KRbLiHgF6 (P4/nmm)

This crystal was built from Rb2LiHgF6 (Fm-3m) by replacing 50% of the Rb by K in an ordered pattern, then rearranging the K and Rb atoms into a pattern of space group P4/nmm.

VASP relaxed the cell in r2SCAN, with PBE PAW potentials (Li_sv, F, K_sv, Rb_sv, Hg), a 520 eV cutoff, Gaussian smearing of 0.1 eV. A copy was also relaxed with PBEsol (Quantum ESPRESSO) and the machine-learned potential SevenNet-0.

Computing times, on virtual CPUs of a shared Intel Xeon server
Method | k-points | One run
r2SCAN (VASP) | 6×6×4 | not given
PBEsol (Quantum ESPRESSO) | 6×6×4 | 2.4 min on 16 CPUs
r2SCAN-L (VASP) | 6×6×4 | not given
SevenNet-0 | n/a | under 1 s on 1 CPU
One run is the wall time to compute the 20-atom cell from scratch, at fixed geometry with those k-points, plus any analysis of its bands, orbitals and charges, which differs between methods.

The density of states is a broadened average over interpolated bands, and can be 20% or more from the value at the Fermi level itself. The k-mesh alone can make changes of about 3% in the density of states, so its trend here is hardly resolved.

{"space_group": "P4/nmm (No. 129, origin choice 1)", "abc_angstrom": [5.938, 5.938, 8.369], "angles": [90, 90, 90], "sites": [["Li", "2c", 0, 0.5, 0.2462], ["F", "2c", 0, 0.5, 0.0097], ["F", "2c", 0, 0.5, 0.4911], ["F", "8j", 0.2392, 0.2608, 0.2428], ["K", "2a", 0, 0, 0], ["Rb", "2b", 0, 0, 0.5], ["Hg", "2c", 0.5, 0, 0.2483]]}

Property | r2SCAN | PBEsol | SevenNet-0
Formation energy (eV/atom) | −2.371 | −2.178 | −2.183
Volume per atom (Å³) | 14.76 | 14.80 | 15.77
Density of states within 0.4 eV of E_F (states/eV per atom) | 0.45 | 0.45 | n/a

It has no band gap in r2SCAN, and the states at the Fermi level are mainly F p and Hg d. The hybrid HSE06 in the program VASP has no result, as it failed a test of convergence.

At 0 K, SevenNet-0 finds a vibration that is very soft or unstable.